Relaxed structures: GaP

One point defect at a time was put into GaP: P vacancy; Ga vacancy; H interstitial. The perfect cell has 28 atoms. Its lattice was held, and the atoms relaxed.

A neutral P vacancy in GaP (R-3m), 28-atom cell, relaxed in r2SCAN (VASP):
{"group": "R3", "cell": {"a": 10.161, "c": 19.104}, "sites": [["Ga", "3a", 0, 0, 0.4368], ["Ga", "3a", 0, 0, 0.5651], ["Ga", "9b", 0.0453, 0.2234, 0.1013], ["Ga", "9b", 0.0508, 0.238, 0.2311], ["Ga", "9b", 0.1453, 0.7141, 0.4348], ["Ga", "9b", 0.1509, 0.7106, 0.5646], ["P", "3a", 0, 0, 0.0401], ["P", "9b", 0.0489, 0.2419, 0.7251], ["P", "9b", 0.0509, 0.243, 0.6102], ["P", "9b", 0.1429, 0.7164, 0.06], ["P", "9b", 0.1433, 0.7192, 0.945]]}

A neutral H interstitial in GaP (R-3m), 28-atom cell, relaxed in r2SCAN (VASP):
29
Lattice="-1.9203 -5.5435 -6.3681 3.8406 -4.4348 6.3681 -5.761 -1.1087 6.3681" pbc="T T T"
P -1.894 -5.554 -5.277
H -2.942 -7.191 -1.504
P 0.111 -6.666 -1.1
P -1.868 -3.375 -1.09
P -4.106 -6.502 -0.991
P 0.034 -6.675 1.094
P -1.904 -3.346 1.107
P -3.836 -6.653 1.16
Ga -3.829 -8.898 1.949
Ga -1.872 -5.559 1.944
Ga -3.818 -2.217 1.949
Ga 0.041 -2.243 1.854
Ga 0.026 -8.891 1.952
Ga 1.948 -5.556 1.95
Ga -5.761 -5.535 1.969
Ga 0.522 -2.518 4.187
Ga -3.763 -8.892 4.39
Ga 0.024 -8.796 4.39
Ga -5.731 -5.573 4.397
Ga 1.96 -5.606 4.393
Ga -1.889 -5.542 4.373
Ga -3.908 -2.257 4.384
P -3.803 -4.461 5.215
P -1.883 -7.736 5.261
P 0.054 -4.519 5.27
P -3.804 -4.462 7.416
P -1.89 -7.762 7.46
P 0.025 -4.44 7.466
P -1.931 -5.556 11.627

A neutral H interstitial in GaP (R-3m), 28-atom cell, relaxed in PBEsol (VASP):
29
Lattice="-1.9145 -5.5268 -6.3569 3.8291 -4.4215 6.3569 -5.7437 -1.1054 6.3569" pbc="T T T"
P -1.885 -5.53 -5.264
H -2.922 -7.184 -1.514
P 0.113 -6.642 -1.095
P -1.863 -3.365 -1.091
P -4.1 -6.483 -0.998
P 0.035 -6.651 1.102
P -1.9 -3.333 1.11
P -3.822 -6.632 1.161
Ga 0.038 -2.227 1.846
Ga -3.821 -8.869 1.949
Ga 0.026 -8.861 1.949
Ga -1.867 -5.54 1.941
Ga -3.807 -2.207 1.947
Ga -5.739 -5.513 1.965
Ga 1.944 -5.534 1.952
Ga 0.546 -2.526 4.168
Ga -3.752 -8.866 4.382
Ga 0.024 -8.77 4.38
Ga -5.716 -5.558 4.388
Ga 1.949 -5.59 4.387
Ga -1.89 -5.529 4.363
Ga -3.902 -2.256 4.374
P -1.878 -7.715 5.248
P -3.795 -4.451 5.204
P 0.046 -4.512 5.262
P -3.795 -4.447 7.409
P -1.884 -7.735 7.452
P 0.023 -4.423 7.462
P -1.928 -5.539 11.602
